Relaxed structures: Al2B2N3As

In Al2B2N3As, every Al atom was replaced by Ga or In. Each began in the structure of Al2B2N3As, and the atoms and the lattice relaxed within its symmetry.

Ga2B2N3As (Pmm2), unstable to distortion according to a learned potential, relaxed in rVV10:
{"group": "Pmm2", "cell": {"a": 3.102, "b": 7.036, "c": 5.429}, "sites": [["As", "1d", 0.5, 0.5, 0.8307], ["B", "1b", 0, 0.5, 0.0505], ["B", "1d", 0.5, 0.5, 0.4517], ["Ga", "1a", 0, 0, 0.0012], ["Ga", "1c", 0.5, 0, 0.5022], ["N", "1a", 0, 0, 0.6696], ["N", "1b", 0, 0.5, 0.3238], ["N", "1c", 0.5, 0, 0.1703]]}

Ga2B2N3As (Pmm2), held on the lattice of Al2B2N3As, relaxed in rVV10:
{"group": "Pmm2", "cell": {"a": 3.038, "b": 7.085, "c": 5.334}, "sites": [["As", "1d", 0.5, 0.5, 0.8299], ["B", "1b", 0, 0.5, 0.0512], ["B", "1d", 0.5, 0.5, 0.4521], ["Ga", "1a", 0, 0, 0], ["Ga", "1c", 0.5, 0, 0.501], ["N", "1a", 0, 0, 0.6691], ["N", "1b", 0, 0.5, 0.327], ["N", "1c", 0.5, 0, 0.1696]]}
